Relaxed structures: LaRuAsO

In LaRuAsO, every Ru atom was replaced by Rh, Ir or Pt. Each began in the structure of LaRuAsO, and the atoms and the lattice relaxed within its symmetry.

LaRuAsO (P4/nmm), relaxed in LDA (VASP):
{"group": "P4/nmm", "origin": 2, "cell": {"a": 4.067, "c": 8.347}, "sites": [["As", "2c", 0.25, 0.25, 0.1542], ["La", "2c", 0.25, 0.25, 0.6414], ["O", "2b", 0.25, 0.75, 0.5], ["Ru", "2a", 0.25, 0.75, 0]]}

LaRuAsO (P4/nmm), relaxed in mBEEF (VASP):
{"group": "P4/nmm", "origin": 2, "cell": {"a": 4.106, "c": 8.587}, "sites": [["As", "2c", 0.25, 0.25, 0.1452], ["La", "2c", 0.25, 0.25, 0.6387], ["O", "2b", 0.25, 0.75, 0.5], ["Ru", "2a", 0.25, 0.75, 0]]}

LaRuAsO (P4/nmm), relaxed in r2SCAN+rVV10 (our DFT code):
{"group": "P4/nmm", "origin": 2, "cell": {"a": 4.113, "c": 8.493}, "sites": [["As", "2c", 0.25, 0.25, 0.1502], ["La", "2c", 0.25, 0.25, 0.6408], ["O", "2b", 0.25, 0.75, 0.5], ["Ru", "2a", 0.25, 0.75, 0]]}

LaRhAsO (P4/nmm), relaxed in LDA (VASP):
{"group": "P4/nmm", "origin": 2, "cell": {"a": 4.045, "c": 8.417}, "sites": [["As", "2c", 0.25, 0.25, 0.159], ["La", "2c", 0.25, 0.25, 0.6415], ["O", "2b", 0.25, 0.75, 0.5], ["Rh", "2a", 0.25, 0.75, 0]]}

LaRhAsO (P4/nmm), relaxed in mBEEF (VASP):
{"group": "P4/nmm", "origin": 2, "cell": {"a": 4.092, "c": 8.648}, "sites": [["As", "2c", 0.25, 0.25, 0.1496], ["La", "2c", 0.25, 0.25, 0.6386], ["O", "2b", 0.25, 0.75, 0.5], ["Rh", "2a", 0.25, 0.75, 0]]}

LaRhAsO (P4/nmm), relaxed in r2SCAN+rVV10 (our DFT code):
{"group": "P4/nmm", "origin": 2, "cell": {"a": 4.101, "c": 8.545}, "sites": [["As", "2c", 0.25, 0.25, 0.1547], ["La", "2c", 0.25, 0.25, 0.6407], ["O", "2b", 0.25, 0.75, 0.5], ["Rh", "2a", 0.25, 0.75, 0]]}

LaIrAsO (P4/nmm), relaxed in PBEsol (our DFT code):
{"group": "P4/nmm", "origin": 2, "cell": {"a": 4.065, "c": 8.517}, "sites": [["As", "2c", 0.25, 0.25, 0.1628], ["Ir", "2a", 0.25, 0.75, 0], ["La", "2c", 0.25, 0.25, 0.6413], ["O", "2b", 0.25, 0.75, 0.5]]}

LaIrAsO (P4/nmm), relaxed in LDA (VASP):
{"group": "P4/nmm", "origin": 2, "cell": {"a": 4.048, "c": 8.436}, "sites": [["As", "2c", 0.25, 0.25, 0.1647], ["Ir", "2a", 0.25, 0.75, 0], ["La", "2c", 0.25, 0.25, 0.6414], ["O", "2b", 0.25, 0.75, 0.5]]}

LaIrAsO (P4/nmm), relaxed in mBEEF (VASP):
{"group": "P4/nmm", "origin": 2, "cell": {"a": 4.055, "c": 8.724}, "sites": [["As", "2c", 0.25, 0.25, 0.1556], ["Ir", "2a", 0.25, 0.75, 0], ["La", "2c", 0.25, 0.25, 0.6394], ["O", "2b", 0.25, 0.75, 0.5]]}

LaIrAsO (P4/nmm), relaxed in r2SCAN+rVV10 (our DFT code):
{"group": "P4/nmm", "origin": 2, "cell": {"a": 4.079, "c": 8.601}, "sites": [["As", "2c", 0.25, 0.25, 0.1603], ["Ir", "2a", 0.25, 0.75, 0], ["La", "2c", 0.25, 0.25, 0.6412], ["O", "2b", 0.25, 0.75, 0.5]]}

LaPtAsO (P4/nmm), unstable to distortion according to a learned potential, relaxed in LDA (VASP):
{"group": "P4/nmm", "origin": 2, "cell": {"a": 4.209, "c": 8.017}, "sites": [["As", "2c", 0.25, 0.25, 0.1647], ["La", "2c", 0.25, 0.25, 0.6386], ["O", "2b", 0.25, 0.75, 0.5], ["Pt", "2a", 0.25, 0.75, 0]]}

LaPtAsO (P4/nmm), unstable to distortion according to a learned potential, relaxed in mBEEF (VASP):
{"group": "P4/nmm", "origin": 2, "cell": {"a": 4.253, "c": 8.24}, "sites": [["As", "2c", 0.25, 0.25, 0.1511], ["La", "2c", 0.25, 0.25, 0.6365], ["O", "2b", 0.25, 0.75, 0.5], ["Pt", "2a", 0.25, 0.75, 0]]}

LaPtAsO (P4/nmm), unstable to distortion according to a learned potential, relaxed in r2SCAN+rVV10 (our DFT code):
{"group": "P4/nmm", "origin": 2, "cell": {"a": 4.259, "c": 8.146}, "sites": [["As", "2c", 0.25, 0.25, 0.1593], ["La", "2c", 0.25, 0.25, 0.6383], ["O", "2b", 0.25, 0.75, 0.5], ["Pt", "2a", 0.25, 0.75, 0]]}
